Relaxed structures: AlBN2

In AlBN2, every Al atom was replaced by Sc or In. Each began in the structure of AlBN2, and the atoms and the lattice relaxed within its symmetry.

AlBN2 (P-3m1), unstable to distortion according to a learned potential, relaxed in r2SCAN+rVV10:
{"group": "P-3m1", "cell": {"a": 2.856, "c": 13.931}, "sites": [["Al", "2c", 0, 0, 0.3695], ["B", "2c", 0, 0, 0.1198], ["N", "2d", "1/3", "2/3", 0.1197], ["N", "2d", "1/3", "2/3", 0.6309]]}

AlBN2 (P-3m1), unstable to distortion according to a learned potential, relaxed in rVV10:
{"group": "P-3m1", "cell": {"a": 2.879, "c": 14.096}, "sites": [["Al", "2c", 0, 0, 0.3694], ["B", "2c", 0, 0, 0.1196], ["N", "2d", "1/3", "2/3", 0.1196], ["N", "2d", "1/3", "2/3", 0.6309]]}

ScBN2 (P-3m1), unstable to distortion according to a learned potential, relaxed in r2SCAN+rVV10:
{"group": "P-3m1", "cell": {"a": 2.931, "c": 10.635}, "sites": [["B", "2c", 0, 0, 0.0843], ["N", "2d", "1/3", "2/3", 0.1283], ["N", "2d", "1/3", "2/3", 0.5967], ["Sc", "2c", 0, 0, 0.319]]}

ScBN2 (P-3m1), unstable to distortion according to a learned potential, relaxed in rVV10:
{"group": "P-3m1", "cell": {"a": 2.966, "c": 10.741}, "sites": [["B", "2c", 0, 0, 0.0833], ["N", "2d", "1/3", "2/3", 0.1279], ["N", "2d", "1/3", "2/3", 0.5976], ["Sc", "2c", 0, 0, 0.3184]]}

InBN2 (P-3m1), unstable to distortion according to a learned potential, relaxed in r2SCAN+rVV10:
{"group": "P-3m1", "cell": {"a": 2.606, "c": 18.634}, "sites": [["B", "2c", 0, 0, 0.0893], ["In", "2c", 0, 0, 0.2993], ["N", "2d", "1/3", "2/3", 0.0892], ["N", "2d", "1/3", "2/3", 0.5193]]}

InBN2 (P-3m1), unstable to distortion according to a learned potential, relaxed in rVV10:
{"group": "P-3m1", "cell": {"a": 2.652, "c": 18.231}, "sites": [["B", "2c", 0, 0, 0.0928], ["In", "2c", 0, 0, 0.305], ["N", "2d", "1/3", "2/3", 0.0926], ["N", "2d", "1/3", "2/3", 0.52]]}

ScBN2 (P-3m1), held on the lattice of AlBN2, relaxed in r2SCAN+rVV10:
{"group": "P-3m1", "cell": {"a": 2.856, "c": 13.927}, "sites": [["B", "2c", 0, 0, 0.1136], ["N", "2d", "1/3", "2/3", 0.1115], ["N", "2d", "1/3", "2/3", 0.6932], ["Sc", "2c", 0, 0, 0.3749]]}

ScBN2 (P-3m1), held on the lattice of AlBN2, relaxed in rVV10:
{"group": "P-3m1", "cell": {"a": 2.878, "c": 14.095}, "sites": [["B", "2c", 0, 0, 0.1143], ["N", "2d", "1/3", "2/3", 0.1123], ["N", "2d", "1/3", "2/3", 0.6914], ["Sc", "2c", 0, 0, 0.3771]]}
